Relaxed structures: Bi4S3

In Bi4S3, every Bi atom was replaced by Sc, As, Mo or Sb. Each began in the structure of Bi4S3, and the atoms and the lattice relaxed within its symmetry.

Bi4S3 (R-3m), relaxed in r2SCAN+rVV10 (VASP):
{"group": "R-3m", "cell": {"a": 4.164, "c": 39.934}, "sites": [["Bi", "6c", 0, 0, 0.1442], ["Bi", "6c", 0, 0, 0.2892], ["S", "3a", 0, 0, 0], ["S", "6c", 0, 0, 0.412]]}

Bi4S3 (R-3m), relaxed in rev-vdW-DF2 (VASP):
{"group": "R-3m", "cell": {"a": 4.189, "c": 39.15}, "sites": [["Bi", "6c", 0, 0, 0.1434], ["Bi", "6c", 0, 0, 0.2886], ["S", "3a", 0, 0, 0], ["S", "6c", 0, 0, 0.4139]]}

Bi4S3 (R-3m), relaxed in LDA (SIESTA):
{"group": "R-3m", "cell": {"a": 4.173, "c": 37.63}, "sites": [["Bi", "6c", 0, 0, 0.1425], ["Bi", "6c", 0, 0, 0.2879], ["S", "3a", 0, 0, 0], ["S", "6c", 0, 0, 0.4162]]}

Sc4S3 (R-3m), relaxed in r2SCAN+rVV10 (VASP):
{"group": "R-3m", "cell": {"a": 3.611, "c": 35.251}, "sites": [["S", "3a", 0, 0, 0], ["S", "6c", 0, 0, 0.4204], ["Sc", "6c", 0, 0, 0.1301], ["Sc", "6c", 0, 0, 0.2884]]}

Sc4S3 (R-3m), relaxed in rev-vdW-DF2 (VASP):
{"group": "R-3m", "cell": {"a": 3.599, "c": 35.091}, "sites": [["S", "3a", 0, 0, 0], ["S", "6c", 0, 0, 0.4208], ["Sc", "6c", 0, 0, 0.1302], ["Sc", "6c", 0, 0, 0.2882]]}

As4S3 (R-3m), relaxed in r2SCAN+rVV10 (VASP) (doubtful: two programs disagree under rev-vdW-DF2):
{"group": "R-3m", "cell": {"a": 3.619, "c": 39.793}, "sites": [["As", "6c", 0, 0, 0.1496], ["As", "6c", 0, 0, 0.2913], ["S", "3a", 0, 0, 0], ["S", "6c", 0, 0, 0.4094]]}

Mo4S3 (R-3m), unstable to distortion according to a learned potential, relaxed in r2SCAN+rVV10 (VASP):
{"group": "R-3m", "cell": {"a": 3.11, "c": 39.755}, "sites": [["Mo", "6c", 0, 0, 0.1462], ["Mo", "6c", 0, 0, 0.2866], ["S", "3a", 0, 0, 0], ["S", "6c", 0, 0, 0.4198]]}

Mo4S3 (R-3m), unstable to distortion according to a learned potential, relaxed in rev-vdW-DF2 (VASP):
{"group": "R-3m", "cell": {"a": 3.087, "c": 40.109}, "sites": [["Mo", "6c", 0, 0, 0.146], ["Mo", "6c", 0, 0, 0.2866], ["S", "3a", 0, 0, 0], ["S", "6c", 0, 0, 0.4201]]}

Mo4S3 (R-3m), held on the lattice of Bi4S3, relaxed in r2SCAN+rVV10 (VASP):
{"group": "R-3m", "cell": {"a": 4.164, "c": 39.899}, "sites": [["Mo", "6c", 0, 0, 0.1589], ["Mo", "6c", 0, 0, 0.3165], ["S", "3a", 0, 0, 0], ["S", "6c", 0, 0, 0.3766]]}

Mo4S3 (R-3m), held on the lattice of Bi4S3, relaxed in rev-vdW-DF2 (VASP):
{"group": "R-3m", "cell": {"a": 4.19, "c": 39.142}, "sites": [["Mo", "6c", 0, 0, 0.1587], ["Mo", "6c", 0, 0, 0.316], ["S", "3a", 0, 0, 0], ["S", "6c", 0, 0, 0.3772]]}
